Relaxed structures: AgAlCl4

Sheets with different numbers of (100) layers were taken from layered AgAlCl4, stacked as in the bulk. Indices refer to the conventional cell of the ordered crystal (C2/m). Each sheet stands free in vacuum, and its atoms and in-plane lattice relaxed.

AgAlCl4 (C2/m), relaxed in PBE+D3(BJ) (GPAW):
{"group": "C2/m", "cell": {"a": 11.601, "b": 3.501, "c": 6.801, "beta": 103.97}, "sites": [["Ag", "2d", 0, 0.5, 0.5], ["Al", "2a", 0, 0, 0], ["Cl", "4i", 0.1184, 0.5, 0.9094], ["Cl", "4i", 0.1216, 0, 0.3181]]}

A sheet of AgAlCl4 (C2/m), 1 layer, relaxed in PBE+D3(BJ) (GPAW):
6
Lattice="6.8287 0 0 0 3.5024 0 0 0 15.7258" pbc="T T F"
Cl 1.845 0 6.524
Cl 5.909 1.751 6.495
Al 0 0 7.863
Ag 3.414 1.751 7.863
Cl 4.984 0 9.202
Cl 0.919 1.751 9.231

A sheet of AgAlCl4 (C2/m), 2 layers, relaxed in PBE+D3(BJ) (GPAW):
12
Lattice="6.8151 0 0 0 3.5001 0 0 0 21.386" pbc="T T F"
Cl 1.847 0 6.498
Cl 5.871 1.75 6.474
Al 6.812 0 7.817
Ag 3.382 1.75 7.942
Cl 4.992 0 9.204
Cl 0.917 1.75 9.183
Cl 0.483 0 12.203
Cl 3.223 1.75 12.182
Ag 4.833 0 13.444
Al 1.404 1.75 13.569
Cl 2.345 0 14.912
Cl 6.368 1.75 14.888
